Crystal record: HfSn3S4O4 (Cmmm)

This crystal was built from HfTi3O8 (Cmmm; itself made from TiO2 by substitution) by replacing 50% of the O by S in an ordered pattern, then replacing Ti by W, then replacing W by Sn.

Method
Structure relaxed by PBE in the program VASP. Also run on that structure: r2SCAN (VASP).

Computing times, on virtual CPUs of a shared server
Method | k-points | One run
PBE (VASP) | 6×6×5 | 2.5 min on 4 CPUs
r2SCAN (VASP) | 6×6×5 | 7.6 min on 2 CPUs
One run is the wall time to compute the 12-atom cell from scratch, at fixed geometry with those k-points, plus any analysis of its bands, orbitals and charges, which differs between methods.

The density of states is a broadened average over interpolated bands, and can be 20% or more from the value at the Fermi level itself. The formation energy's elemental references include the S8 molecule.

Structure
data_HfSn3S4O4
_symmetry_space_group_name_H-M 'Cmmm'
_symmetry_Int_Tables_number 65
_cell_length_a 6.884
_cell_length_b 8.723
_cell_length_c 6.948
_cell_angle_alpha 90
_cell_angle_beta 90
_cell_angle_gamma 90
loop_
_atom_site_label
_atom_site_fract_x
_atom_site_fract_y
_atom_site_fract_z
S1 0 0.2948 0.2452
O1 0.1914 0 0
O2 0.1882 0 0.5
Sn1 0 0 0.25
Sn2 0 0.5 0.5
Hf1 0 0.5 0

Properties
Method | Formation energy (eV/atom) | Volume per atom (Å³) | Density of states within 0.4 eV of E_F (states/eV per atom)
PBE | −1.120 | 17.38 | 0.13
r2SCAN | n/a | n/a | 0.09

It has no band gap in PBE. The machine-learned potential PET-OMat-S has no result, as it relaxes the parent to another structure.